Relaxed structures: B2PAs

One point defect at a time was put into strained B2PAs: As-on-P antisite; As vacancy. The perfect cell has 36 atoms. Its lattice was held, and the atoms relaxed.

B2PAs (Cm), under +1.2% of biaxial strain in the (10-10) plane ({211} on the underlying cubic axes), relaxed in PBEsol (GPAW):
{"group": "Cm", "cell": {"a": 5.674, "b": 3.327, "c": 5.751, "beta": 109.05}, "sites": [["As", "2a", 0.3752, 0.5, 0.6239], ["B", "2a", 0.0031, 0, 0.0101], ["B", "2a", 0.4958, 0, 0.4888], ["P", "2a", 0.376, 0, 0.1272]]}

A neutral As-on-P antisite in B2PAs (Cm), under +1.2% of biaxial strain in the (10-10) plane ({211} on the underlying cubic axes), 36-atom cell, relaxed in PBEsol (GPAW):
36
Lattice="-4.9912 5.4375 0.9528 4.9912 5.4375 0.9528 0 5.4262 -7.5576" pbc="T T T"
As -1.657 8.836 -6.609
As 1.664 8.807 -6.615
P 0.01 6.12 -5.66
B -0.002 8.088 -5.665
B -3.327 8.166 -5.666
As -0.007 14.273 -5.656
B -1.603 5.46 -4.689
B 1.664 5.496 -4.717
P -1.674 11.558 -4.707
As 1.664 11.556 -4.71
B -1.662 13.525 -4.712
As -3.327 8.838 -3.758
As -0.01 8.812 -3.762
As 3.337 8.812 -3.762
B -0.061 10.897 -3.736
P -1.658 6.115 -2.818
P 1.664 6.13 -2.825
B -1.668 8.079 -2.828
B 1.664 8.094 -2.826
As 0 3.386 -1.884
B -3.327 5.48 -1.887
B -0.001 5.49 -1.885
B 3.328 5.49 -1.885
P -0.006 11.553 -1.865
B 0.004 13.516 -1.875
As -1.664 8.824 -0.931
As 1.664 8.827 -0.93
B -0.007 0.063 -0.005
P -3.327 6.123 0.005
P 0.001 6.13 -0.003
P 3.327 6.13 -0.003
B -3.327 8.083 0.002
B 0.003 8.095 0.007
B 3.325 8.095 0.007
B -1.657 5.5 0.948
B 1.664 5.468 0.882

A neutral As vacancy in B2PAs (Cm), under +1.2% of biaxial strain in the (10-10) plane ({211} on the underlying cubic axes), 36-atom cell, spin-polarized, relaxed in PBEsol (GPAW):
35
Lattice="-4.9912 5.4375 0.9528 4.9912 5.4375 0.9528 0 5.4262 -7.5576" pbc="T T T"
As -1.694 8.817 -6.62
As 1.694 8.817 -6.62
P 0 6.123 -5.675
B 0 8.094 -5.657
B -1.661 5.487 -4.729
B 1.661 5.487 -4.729
P -1.647 11.55 -4.725
P 1.647 11.55 -4.725
B -1.71 13.47 -4.702
B 1.71 13.47 -4.702
As -3.359 8.826 -3.802
As 0 8.827 -3.76
As 3.359 8.826 -3.802
B 0 10.919 -3.765
P -1.669 6.122 -2.826
P 1.669 6.122 -2.826
B -1.665 8.091 -2.824
B 1.665 8.091 -2.824
As 0 3.387 -1.889
B -3.336 5.491 -1.881
B 0 5.488 -1.887
B 3.336 5.491 -1.881
P 0 11.561 -1.874
B 0 13.522 -1.878
As -1.647 8.833 -0.884
As 1.647 8.833 -0.884
B 0 0.249 -0.003
P -3.337 6.122 0.013
P 0 6.118 0.033
P 3.337 6.122 0.013
B 0 8.044 0.004
B -3.328 8.092 -0.001
B 3.328 8.092 -0.001
B -1.673 5.481 0.949
B 1.673 5.481 0.949
